Relaxed structures: CsIF6

In CsIF6, one F atom in 18 was replaced by O, S or Cl. All runs used one cell of 24 atoms, in which the atoms and the lattice relaxed.

CsIF6 (R-3), relaxed in HSE06:
{"group": "R-3", "cell": {"a": 8.225, "c": 8.503}, "sites": [["Cs", "3a", 0, 0, 0], ["F", "18f", 0.0703, 0.8508, 0.6384], ["I", "3b", 0, 0, 0.5]]}

O substituting for F in CsIF6 (R-3), 1 in 18, spin-polarized, relaxed in PBEsol:
24
Lattice="-7.922 -0.1724 -0.462 3.8149 -6.8737 0.6227 0.4714 -0.4666 8.4926" pbc="T T T"
F -2.911 -1.438 0.105
Cs -4.096 -7.02 0.194
F -3.743 -3.874 0.268
F 1.369 -5.119 0.49
I -4.185 -2.281 1.281
F -2.582 -2.726 2.252
F -7.003 -1.425 2.29
F -4.047 -0.58 2.341
F -4.972 -3.565 2.683
Cs 0.107 -4.492 3.137
F 2.63 -6.467 3.695
F -2.785 -5.753 3.881
F -0.866 -1.789 4.739
F -6.272 -1.086 4.938
I 3.989 -7.043 4.979
Cs -3.761 -3.019 5.498
F 1.323 -3.957 5.937
F 0.39 -6.952 6.316
O 3.344 -6.11 6.355
F -1.042 -4.805 6.408
I 0.577 -5.24 7.356
F -4.976 -2.357 8.163
F 0.146 -3.632 8.347
F -0.686 -6.062 8.561

O substituting for F in CsIF6 (R-3), 1 in 18, spin-polarized, relaxed in r2SCAN:
24
Lattice="-7.8296 -0.1708 -0.4169 3.7633 -6.7732 0.6697 0.4232 -0.547 8.4268" pbc="T T T"
F -3.644 -3.829 0.206
F -2.999 -1.354 0.24
Cs -4.062 -6.926 0.299
F 1.367 -4.952 0.617
I -4.211 -2.369 1.311
F -2.58 -2.781 2.206
F -6.943 -1.603 2.353
F -4.09 -0.797 2.542
F -4.824 -3.799 2.649
Cs 0.056 -4.553 3.231
F 2.537 -6.527 3.713
F -2.786 -5.743 3.795
F -0.853 -1.774 4.864
I 3.933 -6.98 4.986
F -6.171 -1.01 4.976
Cs -3.698 -2.931 5.439
F 1.192 -3.716 6.017
F 0.398 -6.698 6.111
O 3.314 -5.949 6.28
F -1.063 -4.696 6.474
I 0.569 -5.13 7.353
F -4.993 -2.499 8.057
F -0.642 -6.124 8.448
F 0.027 -3.652 8.443

O substituting for F in CsIF6 (R-3), 1 in 18, spin-polarized, relaxed in HSE06:
24
Lattice="-7.9996 -0.1774 -0.481 3.8497 -6.984 0.6566 0.4808 -0.4887 8.7627" pbc="T T T"
F -2.977 -1.544 0.117
Cs -4.155 -7.145 0.195
F -3.861 -3.901 0.334
F 1.292 -5.229 0.56
I -4.243 -2.306 1.293
F -2.656 -2.773 2.195
F -7.076 -1.382 2.341
F -3.957 -0.622 2.316
F -4.948 -3.57 2.745
Cs 0.179 -4.602 3.283
F 2.723 -6.5 3.92
F -2.781 -5.892 4.14
F -0.88 -1.772 4.779
F -6.372 -1.187 5.02
I 4.051 -7.175 5.142
Cs -3.853 -3.047 5.653
F 1.272 -4.083 6.185
O 3.418 -6.32 6.539
F 0.267 -7.023 6.606
F -1.014 -4.87 6.747
I 0.578 -5.347 7.636
F -4.951 -2.402 8.377
F 0.208 -3.747 8.591
F -0.684 -6.103 8.822

S substituting for F in CsIF6 (R-3), 1 in 18, spin-polarized, relaxed in PBEsol:
24
Lattice="-8.212 -0.0088 0.4764 4.1028 -7.0952 -0.23 -0.4941 -0.0117 8.5587" pbc="T T T"
Cs -4.033 -7.024 0.308
F -1.297 -5.583 0.288
F -3.853 -3.589 0.303
F -5.475 -1.563 0.512
I -3.893 -2.088 1.512
F -5.126 -3.203 2.46
F -2.542 -3.109 2.59
F -1.519 -0.138 2.687
F -4.455 -0.761 2.981
Cs -0.203 -4.822 3.067
F 0.509 -1.739 3.336
F -3.124 -6.232 3.419
I -0.316 -0.157 4.267
S 2.798 -5.532 5.131
F -1.463 -1.53 5.07
F -0.394 -6.189 5.78
Cs -4.421 -2.062 5.801
F 0.557 -3.751 6.241
F -7.191 -0.566 6.15
F -2.066 -4.113 6.455
I -0.532 -4.871 7.39
F 1.136 -5.208 8.446
F -0.639 -3.264 8.448
F -3.343 -1.184 8.492

Cl substituting for F in CsIF6 (R-3), 1 in 18, relaxed in PBEsol:
24
Lattice="-8.0765 0.0028 -0.1511 4.0397 -7.0381 0.1802 0.1614 -0.1294 8.6584" pbc="T T T"
F -2.759 -1.452 -0.018
F -0.343 -3.455 0.226
F -3.656 -4 0.379
F -5.316 -1.942 0.533
I -3.739 -2.452 1.541
F -5.005 -3.54 2.501
F -2.783 -6.377 2.625
F -1.471 -0.051 2.608
F -2.413 -3.347 2.795
Cs 0.08 -5.025 2.876
F -4.283 -1.048 2.906
F 0.45 -1.709 3.195
I 4.025 -7.072 4.149
F -6.625 -0.397 5.042
F -1.121 -1.165 5.091
Cl -4.879 -5.167 5.68
F 0.107 -5.933 5.753
Cs -4.002 -1.903 5.949
F -1.209 -3.836 6.577
F 1.207 -2.818 6.879
I 0.36 -4.627 7.352
F -0.894 -5.874 8.135
Cs 0.123 -0.233 8.362
F 1.597 -5.452 8.754

Cl substituting for F in CsIF6 (R-3), 1 in 18, relaxed in r2SCAN:
24
Lattice="-7.9705 0.1125 -0.1245 4.0864 -6.8749 -0.0751 0.1321 0.1705 8.6857" pbc="T T T"
F 1.583 -5.033 0.103
F -0.151 -3.205 0.214
F -3.471 -3.726 0.328
F -5.141 -1.739 0.474
I -3.583 -2.201 1.47
F -2.652 -6.049 2.122
F -4.861 -3.312 2.337
F -1.426 -0.172 2.371
F -2.406 -3.204 2.818
F -4.285 -0.883 2.845
Cs 0.168 -4.734 2.963
F 0.58 -1.541 3.016
I 4.08 -6.781 3.632
F -0.969 -1.117 4.827
F -6.504 -0.017 4.777
Cl 2.84 -5.034 5.47
Cs -3.876 -1.737 5.861
F -0.27 -5.637 6.029
F -1.267 -3.425 6.799
F 1.18 -2.467 6.768
I 0.349 -4.224 7.439
Cs -7.738 0.225 8.044
F -0.806 -5.318 8.498
F -2.58 -1.094 8.483

Cl substituting for F in CsIF6 (R-3), 1 in 18, relaxed in HSE06:
24
Lattice="-8.253 0.1478 -0.0556 4.255 -7.0906 0.0279 0.0597 0.0008 8.9362" pbc="T T T"
F 1.435 -5.33 0.069
F -0.22 -3.453 0.19
F -3.703 -3.816 0.492
F -5.242 -1.783 0.737
I -3.667 -2.316 1.637
F -1.4 -0.108 2.546
F -2.723 -6.418 2.596
F -4.906 -3.381 2.571
F -2.405 -3.423 2.748
Cs 0.196 -4.99 3.001
F -4.261 -1.009 3.084
F 0.405 -1.644 3.309
I 4.198 -7.06 3.985
F -1.198 -1.057 5.009
F -6.933 -0.201 5.151
Cl 3.141 -5.185 5.814
F -0.104 -5.723 6.001
Cs -4.188 -1.737 6.187
F -1.208 -3.603 6.897
F 1.176 -2.657 7.176
I 0.315 -4.464 7.598
F -0.955 -5.638 8.372
Cs -0.041 -0.037 8.5
F -2.755 -1.475 8.848
